Relaxed structures: RbZnCoH6

In RbZnCoH6, every Rb atom was replaced by Na, K or Cs. Each began in the structure of RbZnCoH6, and the atoms and the lattice relaxed within its symmetry.

RbZnCoH6 (P312), relaxed in LDA (GPAW):
{"group": "P312", "cell": {"a": 4.361, "c": 5.799}, "sites": [["Co", "1d", "1/3", "2/3", 0.5], ["H", "6l", 0.0521, 0.3933, 0.3401], ["Rb", "1a", 0, 0, 0], ["Zn", "1f", "2/3", "1/3", 0.5]]}

RbZnCoH6 (P312), relaxed in r2SCAN (GPAW):
{"group": "P312", "cell": {"a": 4.45, "c": 5.953}, "sites": [["Co", "1d", "1/3", "2/3", 0.5], ["H", "6l", 0.0505, 0.3992, 0.3438], ["Rb", "1a", 0, 0, 0], ["Zn", "1f", "2/3", "1/3", 0.5]]}

RbZnCoH6 (P312), relaxed in HSEsol (VASP):
{"group": "P312", "cell": {"a": 4.437, "c": 5.878}, "sites": [["Co", "1d", "1/3", "2/3", 0.5], ["H", "6l", 0.0542, 0.4011, 0.3415], ["Rb", "1a", 0, 0, 0], ["Zn", "1f", "2/3", "1/3", 0.5]]}

NaZnCoH6 (P312), relaxed in r2SCAN (GPAW):
{"group": "P312", "cell": {"a": 4.401, "c": 4.86}, "sites": [["Co", "1d", "1/3", "2/3", 0.5], ["H", "6l", 0.0507, 0.3992, 0.3062], ["Na", "1a", 0, 0, 0], ["Zn", "1f", "2/3", "1/3", 0.5]]}

NaZnCoH6 (P312), relaxed in HSEsol (VASP):
{"group": "P312", "cell": {"a": 4.39, "c": 4.839}, "sites": [["Co", "1d", "1/3", "2/3", 0.5], ["H", "6l", 0.0544, 0.4015, 0.3052], ["Na", "1a", 0, 0, 0], ["Zn", "1f", "2/3", "1/3", 0.5]]}

KZnCoH6 (P312), relaxed in r2SCAN (GPAW):
{"group": "P312", "cell": {"a": 4.438, "c": 5.605}, "sites": [["Co", "1d", "1/3", "2/3", 0.5], ["H", "6l", 0.0503, 0.3998, 0.3336], ["K", "1a", 0, 0, 0], ["Zn", "1f", "2/3", "1/3", 0.5]]}

KZnCoH6 (P312), relaxed in HSEsol (VASP):
{"group": "P312", "cell": {"a": 4.425, "c": 5.568}, "sites": [["Co", "1d", "1/3", "2/3", 0.5], ["H", "6l", 0.054, 0.4013, 0.3324], ["K", "1a", 0, 0, 0], ["Zn", "1f", "2/3", "1/3", 0.5]]}

CsZnCoH6 (P312), relaxed in LDA (GPAW):
{"group": "P312", "cell": {"a": 4.36, "c": 6.186}, "sites": [["Co", "1d", "1/3", "2/3", 0.5], ["Cs", "1a", 0, 0, 0], ["H", "6l", 0.0528, 0.3915, 0.3502], ["Zn", "1f", "2/3", "1/3", 0.5]]}

CsZnCoH6 (P312), relaxed in r2SCAN (GPAW):
{"group": "P312", "cell": {"a": 4.455, "c": 6.366}, "sites": [["Co", "1d", "1/3", "2/3", 0.5], ["Cs", "1a", 0, 0, 0], ["H", "6l", 0.0508, 0.3982, 0.3541], ["Zn", "1f", "2/3", "1/3", 0.5]]}

CsZnCoH6 (P312), relaxed in HSEsol (VASP):
{"group": "P312", "cell": {"a": 4.442, "c": 6.255}, "sites": [["Co", "1d", "1/3", "2/3", 0.5], ["Cs", "1a", 0, 0, 0], ["H", "6l", 0.0545, 0.4003, 0.3511], ["Zn", "1f", "2/3", "1/3", 0.5]]}

KZnCoH6 (P312), held on the lattice of RbZnCoH6, relaxed in PBEsol (VASP):
{"group": "P312", "cell": {"a": 4.415, "c": 5.915}, "sites": [["Co", "1d", "1/3", "2/3", 0.5], ["H", "6l", 0.0558, 0.3914, 0.3423], ["K", "1a", 0, 0, 0], ["Zn", "1f", "2/3", "1/3", 0.5]]}

KZnCoH6 (P312), held on the lattice of RbZnCoH6, relaxed in r2SCAN (GPAW):
{"group": "P312", "cell": {"a": 4.449, "c": 5.952}, "sites": [["Co", "1d", "1/3", "2/3", 0.5], ["H", "6l", 0.0516, 0.3959, 0.3431], ["K", "1a", 0, 0, 0], ["Zn", "1f", "2/3", "1/3", 0.5]]}

KZnCoH6 (P312), held on the lattice of RbZnCoH6, relaxed in HSEsol (VASP):
{"group": "P312", "cell": {"a": 4.437, "c": 5.878}, "sites": [["Co", "1d", "1/3", "2/3", 0.5], ["H", "6l", 0.0551, 0.3979, 0.341], ["K", "1a", 0, 0, 0], ["Zn", "1f", "2/3", "1/3", 0.5]]}
